Relaxed structures: In3Ga2N5

One point defect at a time was put into In3Ga2N5: Ga vacancy; In vacancy (site 1 of 2); In vacancy (site 2 of 2). The perfect cell has 30 atoms. Its lattice was held, and the atoms relaxed.

In3Ga2N5 (Imm2), relaxed in HSE06:
{"group": "Imm2", "cell": {"a": 3.371, "b": 16.903, "c": 4.81}, "sites": [["Ga", "4d", 0, 0.0972, 0.9989], ["In", "2b", 0, 0.5, 0.9998], ["In", "4d", 0, 0.3014, 0.999], ["N", "2a", 0, 0, 0.7757], ["N", "4d", 0, 0.1921, 0.7699], ["N", "4d", 0, 0.4005, 0.7195]]}

A neutral Ga vacancy in In3Ga2N5 (Imm2), 30-atom cell, spin-polarized, relaxed in HSE06:
29
Lattice="-3.3711 0 -4.8105 -6.7421 0 4.8105 1.6855 8.4513 2.4052" pbc="T T T"
N -3.385 0.008 -3.747
In -5.06 0.052 -2.429
In -1.701 3.351 -2.421
N -5.061 5.204 -1.289
N -1.705 5.189 -1.316
N -5.073 1.695 -1.061
N -1.711 1.684 -1.057
Ga -3.384 1.627 -0.004
Ga -0.017 1.645 -0.005
Ga -6.769 1.727 -0.048
In -3.378 5.028 -0.023
In -0.053 5.097 0.011
In -0.049 8.437 0.01
In -6.711 5.164 0.057
N -3.379 3.22 1.099
N -0.031 3.241 1.11
N -6.772 3.284 1.08
N -3.014 6.76 1.145
N -6.734 0.349 1.283
N -6.868 6.768 1.329
N 0.002 6.766 1.34
In -5.091 3.266 2.339
In -1.707 3.372 2.407
Ga -8.422 6.804 2.389
Ga -1.591 6.808 2.454
N -1.693 8.449 3.493
N -5.061 4.897 3.653
N -5.072 1.675 3.755
In -3.326 8.392 4.886

A neutral Ga vacancy in In3Ga2N5 (Imm2), 30-atom cell, spin-polarized, relaxed in PBEsol:
29
Lattice="-3.37 0 -4.8148 -6.74 0 4.8148 1.685 8.4529 2.4074" pbc="T T T"
N -3.382 0.008 -3.741
In -5.054 0.012 -2.378
Ga -1.738 6.807 -2.376
N -5.031 5.202 -1.281
N -1.701 5.191 -1.306
N -1.692 1.681 -1.051
N -5.045 1.696 -1.045
Ga -3.362 1.626 0.009
Ga -0.005 1.641 -0.002
Ga -6.738 1.692 -0.03
In -6.732 5.107 -0.019
In -3.368 5.059 0.034
In -0.018 5.106 -0.002
In -0.025 8.433 0.004
N -3.356 3.212 1.114
N -0.005 3.241 1.101
N -6.747 3.273 1.09
N -6.743 0.281 1.239
N -7.023 6.764 1.213
N -3.089 6.759 1.222
N -0.007 6.766 1.351
In -5.062 3.315 2.373
In -8.425 3.352 2.401
In -1.675 3.366 2.418
Ga -1.635 6.805 2.448
N -1.665 8.448 3.503
N -5.072 5.019 3.578
N -5.052 1.676 3.769
In -3.339 8.444 4.825

A neutral Ga vacancy in In3Ga2N5 (Imm2), 30-atom cell, spin-polarized, relaxed in r2SCAN (second run):
29
Lattice="-3.3743 0 -4.8244 -6.7485 0 4.8244 1.6871 8.4649 2.4122" pbc="T T T"
N -3.389 0.009 -3.759
In -5.065 0.038 -2.416
In -1.7 3.357 -2.423
Ga -1.696 6.818 -2.409
N -5.055 5.217 -1.293
N -1.707 5.204 -1.317
N -5.07 1.698 -1.053
N -1.707 1.684 -1.056
Ga -3.381 1.627 -0.001
Ga -0.016 1.644 -0.004
Ga -6.77 1.715 -0.046
In -3.38 5.047 0
In -0.044 5.109 0.008
In -6.722 5.162 0.036
In -0.04 8.447 0.005
N -3.376 3.216 1.104
N -0.025 3.241 1.105
N -6.778 3.282 1.076
N -3.035 6.771 1.179
N -6.743 0.324 1.262
N -6.912 6.779 1.313
N 0.003 6.777 1.354
In -5.091 3.286 2.351
In -1.7 3.376 2.419
Ga -1.605 6.82 2.46
N -1.685 8.462 3.5
N -5.069 4.946 3.635
N -5.076 1.678 3.769
In -3.333 8.417 4.878

A neutral In vacancy (site 1 of 2) in In3Ga2N5 (Imm2), 30-atom cell, spin-polarized, relaxed in HSE06:
29
Lattice="-3.3711 0 -4.8105 -6.7421 0 4.8105 1.6855 8.4513 2.4052" pbc="T T T"
N -3.355 2.952 -3.508
In -5.066 0.022 -2.418
N -5.073 5.221 -1.269
N -1.625 5.199 -1.286
N -1.699 8.417 -1.334
N -1.688 1.649 -1.068
N -5.075 1.694 -1.061
Ga -6.766 1.656 -0.017
Ga -3.376 1.653 -0.01
In -6.764 5.096 0.044
In -3.281 5.111 -0.026
N -6.764 0.012 1.051
N -3.392 0.02 1.081
N -6.764 3.243 1.089
N -3.374 3.259 1.089
N -6.755 6.795 1.326
N -3.38 6.787 1.333
N -0.01 6.966 1.507
Ga -5.078 6.863 2.348
In -5.087 0.008 2.379
In -5.078 3.336 2.371
In -1.72 3.403 2.421
Ga -1.745 6.813 2.442
In -8.367 3.409 2.486
Ga -8.377 6.741 2.465
N -4.901 5.223 3.353
N -5.079 1.683 3.731
Ga -6.756 1.568 4.774
In -6.76 8.428 4.767

A neutral In vacancy (site 1 of 2) in In3Ga2N5 (Imm2), 30-atom cell, spin-polarized, relaxed in PBEsol:
29
Lattice="-3.37 0 -4.8148 -6.74 0 4.8148 1.685 8.4529 2.4074" pbc="T T T"
In -5.048 0.023 -2.414
N -1.747 5.198 -1.375
N -5.065 5.223 -1.261
N -1.68 8.424 -1.334
N -1.676 1.645 -1.059
N -5.057 1.694 -1.054
Ga -6.75 1.655 -0.014
Ga -3.366 1.65 -0.004
In -6.806 5.101 0.023
In -3.32 5.104 0.022
N -6.746 0.013 1.05
N -3.371 0.017 1.08
N -6.742 3.243 1.088
N -3.374 3.249 1.105
N 0.005 3.004 1.264
N -6.742 6.796 1.332
N -3.362 6.791 1.352
N -0.002 6.919 1.487
In -5.067 0.014 2.385
In -8.385 3.359 2.431
In -5.081 3.377 2.414
In -1.697 3.406 2.417
Ga -8.385 6.788 2.409
Ga -5.072 6.833 2.384
Ga -1.705 6.807 2.436
N -4.979 5.231 3.413
N -5.06 1.684 3.742
Ga -6.732 1.601 4.793
In -6.733 8.399 4.787

A neutral In vacancy (site 1 of 2) in In3Ga2N5 (Imm2), 30-atom cell, spin-polarized, relaxed in r2SCAN:
29
Lattice="-3.3742 0 -4.8244 -6.7484 0 4.8244 1.6871 8.4648 2.4122" pbc="T T T"
N -3.359 2.965 -3.532
In -5.067 0.022 -2.423
N -5.076 5.235 -1.269
N -1.641 5.213 -1.305
N -1.698 8.432 -1.346
N -1.688 1.648 -1.067
N -5.075 1.698 -1.059
Ga -6.77 1.657 -0.017
Ga -3.378 1.653 -0.009
In -6.791 5.106 0.038
In -3.289 5.117 -0.011
N -6.767 0.013 1.046
N -3.389 0.019 1.077
N -6.766 3.243 1.087
N -3.378 3.256 1.093
N -6.76 6.808 1.334
N -3.379 6.799 1.348
N -0.006 6.958 1.51
In -5.087 0.011 2.385
In -5.086 3.358 2.391
In -1.716 3.411 2.427
Ga -1.736 6.822 2.447
Ga -5.084 6.865 2.365
In -8.377 3.403 2.481
Ga -8.386 6.763 2.456
N -4.938 5.24 3.379
N -5.08 1.686 3.747
Ga -6.756 1.578 4.789
In -6.76 8.426 4.784

A neutral In vacancy (site 2 of 2) in In3Ga2N5 (Imm2), 30-atom cell, spin-polarized, relaxed in HSE06:
29
Lattice="-3.3711 0 -4.8105 -6.7421 0 4.8105 1.6855 8.4513 2.4052" pbc="T T T"
N -3.332 0 -3.751
In -4.959 0 -2.444
N -5.079 5.195 -1.294
N -1.692 5.182 -1.32
N -5.058 1.685 -1.08
N -1.695 1.869 -0.873
Ga -6.753 1.681 -0.055
Ga -3.432 1.629 0.039
In -6.77 5.086 -0.008
In -3.374 5.088 -0.017
N -6.577 0 0.908
N -3.398 0 1.111
N -6.759 3.241 1.089
N -3.394 3.256 1.111
N -0.006 3.27 1.086
N -6.75 6.75 1.333
N -3.373 6.766 1.325
N -0.009 6.582 1.532
In -5.085 0 2.449
In -8.444 3.326 2.378
In -5.085 3.365 2.397
In -1.688 3.363 2.388
Ga -5.068 6.77 2.351
Ga -1.746 6.822 2.444
Ga -8.367 6.851 2.475
N -5.074 5.211 3.494
N -5.065 1.701 3.738
In -6.759 5.125 4.784
Ga -6.681 1.6 4.881

A neutral In vacancy (site 2 of 2) in In3Ga2N5 (Imm2), 30-atom cell, spin-polarized, relaxed in PBEsol:
29
Lattice="-3.37 0 -4.8148 -6.74 0 4.8148 1.685 8.4529 2.4074" pbc="T T T"
N -3.445 0 -3.834
In -5.001 0 -2.399
N -5.059 5.203 -1.294
N -1.673 5.178 -1.315
N -5.044 1.689 -1.062
N -1.689 1.821 -0.894
Ga -6.756 1.648 -0.024
Ga -3.395 1.621 0.032
In -6.756 5.086 -0.006
In -3.358 5.086 -0.007
N -6.646 0 0.95
N -3.389 0 1.123
N -6.745 3.238 1.085
N -3.374 3.25 1.114
N 0.012 3.275 1.092
N -6.744 6.756 1.336
N -3.359 6.764 1.345
N -0.004 6.632 1.514
In -5.133 0 2.425
In -8.418 3.296 2.4
In -5.071 3.367 2.402
In -1.673 3.367 2.401
Ga -8.383 6.804 2.421
Ga -5.071 6.805 2.383
Ga -1.71 6.832 2.439
N -5.06 5.215 3.492
N -5.059 1.697 3.743
Ga -6.698 1.649 4.828
In -6.733 5.157 4.808

A neutral In vacancy (site 2 of 2) in In3Ga2N5 (Imm2), 30-atom cell, spin-polarized, relaxed in r2SCAN:
29
Lattice="-3.3742 0 -4.8244 -6.7484 0 4.8244 1.6871 8.4648 2.4122" pbc="T T T"
N -3.35 0 -3.779
In -4.971 0 -2.437
N -5.077 5.212 -1.302
N -1.69 5.191 -1.329
N -5.06 1.687 -1.072
N -1.693 1.852 -0.875
Ga -3.425 1.625 0.038
Ga -6.763 1.668 -0.045
In -6.774 5.094 -0.008
In -3.372 5.096 -0.012
N -6.619 0 0.923
N -3.399 0 1.116
N -6.762 3.239 1.085
N -3.39 3.253 1.11
N -0.003 3.274 1.083
N -6.756 6.762 1.34
N -3.373 6.777 1.34
N -0.005 6.612 1.538
In -5.114 0 2.446
In -8.445 3.315 2.39
In -5.087 3.371 2.404
In -1.685 3.369 2.4
Ga -5.076 6.796 2.367
Ga -1.738 6.839 2.45
Ga -8.376 6.852 2.467
N -5.075 5.226 3.497
N -5.069 1.702 3.752
In -6.758 5.149 4.802
Ga -6.689 1.613 4.879
